Relaxed structures: TaW5Mo2

One point defect at a time was put into TaW5Mo2: Ta vacancy; W vacancy (site 1 of 3). The perfect cell has 32 atoms. Its lattice was held, and the atoms relaxed.

TaW5Mo2 (Pbam), relaxed in r2SCAN:
{"group": "Pbam", "cell": {"a": 6.355, "b": 12.743, "c": 3.172}, "sites": [["Mo", "4h", 0.2487, 0.3741, 0.5], ["Ta", "2a", 0, 0, 0], ["W", "2c", 0, 0.5, 0], ["W", "4g", 0.0018, 0.2503, 0], ["W", "4h", 0.2462, 0.6265, 0.5]]}

TaW5Mo2 (Pbam), relaxed in PBEsol:
{"group": "Pbam", "cell": {"a": 6.321, "b": 12.668, "c": 3.156}, "sites": [["Mo", "4h", 0.249, 0.3742, 0.5], ["Ta", "2a", 0, 0, 0], ["W", "2c", 0, 0.5, 0], ["W", "4g", 0.0017, 0.2504, 0], ["W", "4h", 0.2464, 0.6263, 0.5]]}

TaW5Mo2 (Pbam), relaxed in r2SCAN+D3(BJ)-ATM:
{"group": "Pbam", "cell": {"a": 6.342, "b": 12.718, "c": 3.166}, "sites": [["Mo", "4h", 0.2488, 0.3741, 0.5], ["Ta", "2a", 0, 0, 0], ["W", "2c", 0, 0.5, 0], ["W", "4g", 0.0018, 0.2503, 0], ["W", "4h", 0.2462, 0.6264, 0.5]]}

A neutral Ta vacancy in TaW5Mo2 (Pbam), 32-atom cell, relaxed in r2SCAN:
{"group": "P2/m", "cell": {"a": 6.355, "b": 6.344, "c": 12.743, "beta": 90.0}, "sites": [["Mo", "4o", 0.2485, 0.2502, 0.3737], ["Mo", "4o", 0.2488, 0.247, 0.8756], ["Ta", "1b", 0, 0.5, 0], ["Ta", "1g", 0.5, 0, 0.5], ["Ta", "1h", 0.5, 0.5, 0.5], ["W", "1c", 0, 0, 0.5], ["W", "1d", 0.5, 0, 0], ["W", "1e", 0.5, 0.5, 0], ["W", "1f", 0, 0.5, 0.5], ["W", "2m", 0.0013, 0, 0.2477], ["W", "2m", 0.4982, 0, 0.7516], ["W", "2n", 0.0022, 0.5, 0.2491], ["W", "2n", 0.4975, 0.5, 0.7529], ["W", "4o", 0.2462, 0.2502, 0.6269], ["W", "4o", 0.2515, 0.2463, 0.1249]]}

A neutral Ta vacancy in TaW5Mo2 (Pbam), 32-atom cell, relaxed in PBEsol:
{"group": "P2/m", "cell": {"a": 6.321, "b": 6.311, "c": 12.668, "beta": 90.0}, "sites": [["Mo", "4o", 0.2487, 0.2501, 0.3737], ["Mo", "4o", 0.2488, 0.2469, 0.8758], ["Ta", "1b", 0, 0.5, 0], ["Ta", "1g", 0.5, 0, 0.5], ["Ta", "1h", 0.5, 0.5, 0.5], ["W", "1c", 0, 0, 0.5], ["W", "1d", 0.5, 0, 0], ["W", "1e", 0.5, 0.5, 0], ["W", "1f", 0, 0.5, 0.5], ["W", "2m", 0.0012, 0, 0.2477], ["W", "2m", 0.4984, 0, 0.7517], ["W", "2n", 0.0019, 0.5, 0.249], ["W", "2n", 0.4978, 0.5, 0.7532], ["W", "4o", 0.2466, 0.2502, 0.6269], ["W", "4o", 0.251, 0.2464, 0.1246]]}

A neutral Ta vacancy in TaW5Mo2 (Pbam), 32-atom cell, relaxed in r2SCAN+D3(BJ)-ATM:
{"group": "P2/m", "cell": {"a": 6.342, "b": 6.331, "c": 12.718, "beta": 90.0}, "sites": [["Mo", "4o", 0.2485, 0.2502, 0.3737], ["Mo", "4o", 0.2487, 0.2469, 0.8757], ["Ta", "1b", 0, 0.5, 0], ["Ta", "1g", 0.5, 0, 0.5], ["Ta", "1h", 0.5, 0.5, 0.5], ["W", "1c", 0, 0, 0.5], ["W", "1d", 0.5, 0, 0], ["W", "1e", 0.5, 0.5, 0], ["W", "1f", 0, 0.5, 0.5], ["W", "2m", 0.0013, 0, 0.2477], ["W", "2m", 0.4982, 0, 0.7516], ["W", "2n", 0.0022, 0.5, 0.2491], ["W", "2n", 0.4975, 0.5, 0.7529], ["W", "4o", 0.2463, 0.2502, 0.6269], ["W", "4o", 0.2512, 0.2462, 0.1248]]}

A neutral W vacancy (site 1 of 3) in TaW5Mo2 (Pbam), 32-atom cell, relaxed in r2SCAN:
{"group": "P2/m", "cell": {"a": 6.355, "b": 6.344, "c": 12.743, "beta": 90.0}, "sites": [["Mo", "4o", 0.2464, 0.2488, 0.3747], ["Mo", "4o", 0.2511, 0.2498, 0.874], ["Ta", "1a", 0, 0, 0], ["Ta", "1b", 0, 0.5, 0], ["Ta", "1g", 0.5, 0, 0.5], ["Ta", "1h", 0.5, 0.5, 0.5], ["W", "1d", 0.5, 0, 0], ["W", "1e", 0.5, 0.5, 0], ["W", "1f", 0, 0.5, 0.5], ["W", "2m", 0.0028, 0, 0.2525], ["W", "2m", 0.4979, 0, 0.7496], ["W", "2n", 0.0017, 0.5, 0.251], ["W", "2n", 0.4984, 0.5, 0.7485], ["W", "4o", 0.2433, 0.2478, 0.6259], ["W", "4o", 0.2542, 0.25, 0.1266]]}

A neutral W vacancy (site 1 of 3) in TaW5Mo2 (Pbam), 32-atom cell, relaxed in PBEsol:
{"group": "P2/m", "cell": {"a": 6.321, "b": 6.311, "c": 12.668, "beta": 90.0}, "sites": [["Mo", "4o", 0.2466, 0.2487, 0.375], ["Mo", "4o", 0.2509, 0.2498, 0.874], ["Ta", "1a", 0, 0, 0], ["Ta", "1b", 0, 0.5, 0], ["Ta", "1g", 0.5, 0, 0.5], ["Ta", "1h", 0.5, 0.5, 0.5], ["W", "1d", 0.5, 0, 0], ["W", "1e", 0.5, 0.5, 0], ["W", "1f", 0, 0.5, 0.5], ["W", "2m", 0.0026, 0, 0.2525], ["W", "2m", 0.4979, 0, 0.7495], ["W", "2n", 0.0017, 0.5, 0.2512], ["W", "2n", 0.4982, 0.5, 0.7483], ["W", "4o", 0.2434, 0.2479, 0.6255], ["W", "4o", 0.2539, 0.25, 0.1265]]}

A neutral W vacancy (site 1 of 3) in TaW5Mo2 (Pbam), 32-atom cell, relaxed in r2SCAN+D3(BJ)-ATM:
{"group": "P2/m", "cell": {"a": 6.342, "b": 6.331, "c": 12.718, "beta": 90.0}, "sites": [["Mo", "4o", 0.2464, 0.2487, 0.3748], ["Mo", "4o", 0.2511, 0.2498, 0.874], ["Ta", "1a", 0, 0, 0], ["Ta", "1b", 0, 0.5, 0], ["Ta", "1g", 0.5, 0, 0.5], ["Ta", "1h", 0.5, 0.5, 0.5], ["W", "1d", 0.5, 0, 0], ["W", "1e", 0.5, 0.5, 0], ["W", "1f", 0, 0.5, 0.5], ["W", "2m", 0.0028, 0, 0.2525], ["W", "2m", 0.4979, 0, 0.7496], ["W", "2n", 0.0017, 0.5, 0.2511], ["W", "2n", 0.4983, 0.5, 0.7485], ["W", "4o", 0.2432, 0.2477, 0.6257], ["W", "4o", 0.2542, 0.25, 0.1266]]}
